Mn2RuInN (P4/mmm)

Mn2RuInN was modelled from Mn2FeInN (P4/mmm) by replacing Fe by Ru.

The geometry is from PBEsol (VASP, 520 eV cutoff) under symmetry constraints. Single-point runs followed with HLE17 (VASP). Values from the machine-learned potential SevenNet-l3i5 follow a separate relaxation.

Computing times, on virtual CPUs of a shared Intel Xeon server
Method | k-points | One run
PBEsol (VASP) | 10×10×10 | not given
HLE17 (VASP) | 10×10×10 | not given
SCAN (VASP) | 10×10×10 | not given
SevenNet-l3i5 | n/a | under 1 s on 1 CPU
PBEsol+DMFT (w2dynamics) | 16×16×14 | 15 min on 8 CPUs
One run is the wall time to compute the 5-atom cell from scratch, at fixed geometry with those k-points, plus any analysis of its bands, orbitals and charges, which differs between methods. DMFT's k-points and times are for primitive cells, which can have fewer atoms, and one run covers its bands and all the iterations of its loop.

The formation energy's elemental references include antiferromagnetic fcc Mn. The anisotropy is the energy with the spins across an axis, as a mean over such directions, less that with them along it. Here that axis is the crystal's main axis of symmetry. It is the spin-orbit part alone, with no dipolar or shape energy, for a perfectly ordered crystal at 0 K, from the magnetic force theorem on a finer k-mesh than the one listed (in the first method, 17×17×16). In tests on 17 metals, PBEsol gave the measured sign for 16, but came within a factor of two for only 10. HLE17 is the meta-GGA TPSS with its exchange raised by a quarter and its correlation halved, for band gaps. Bulk Mn2RuInN was computed with parallel spins. At its relaxed geometry under PBEsol, one antiparallel start ends about 20 meV per magnetic atom higher, and no other order was tried.

The crystal is tetragonal (P4/mmm). Its primitive cell in fractional coordinates:
a, b, c = 3.831, 3.831, 4.096 Å; α, β, γ = 90°, 90°, 90°
N 0 0 0.5
Mn 0 0.5 0.5
Mn 0.5 0 0.5
Ru 0 0 0
In 0.5 0.5 0

At 0 K, SevenNet-l3i5 finds no imaginary vibration in a supercell of 40 atoms.

Property | PBEsol | SevenNet-l3i5 | HLE17
Formation energy (eV/atom) | −0.167 | −0.118 | n/a
Spin moment per atom (μB) | 0.59 | n/a | 1.38
Volume per atom (Å³) | 12.02 | 13.05 | n/a
Magnetocrystalline anisotropy (positive for an easy axis), in meV/atom | 0.071 | n/a | n/a

It has no band gap in PBEsol, and the states at the Fermi level are mainly Mn d and Ru d. The hybrid HSE06 in the program VASP has no result, as it failed a test of convergence. Dynamical mean-field theory (PBEsol+DMFT in w2dynamics; U = 6.8 eV and J = 0.76 eV on Mn d; U = 4.8 eV and J = 0.62 eV on Ru d; a static U of 6 eV on N p) describes the paramagnet at 600 K. Such results depend on U and J, and some true Mott insulators stay metals. The paramagnet is a bad metal, in which d electrons of Mn scatter too strongly to form quasiparticles, so it has no mass enhancement. It has unscreened d moments of up to 2.3 μB.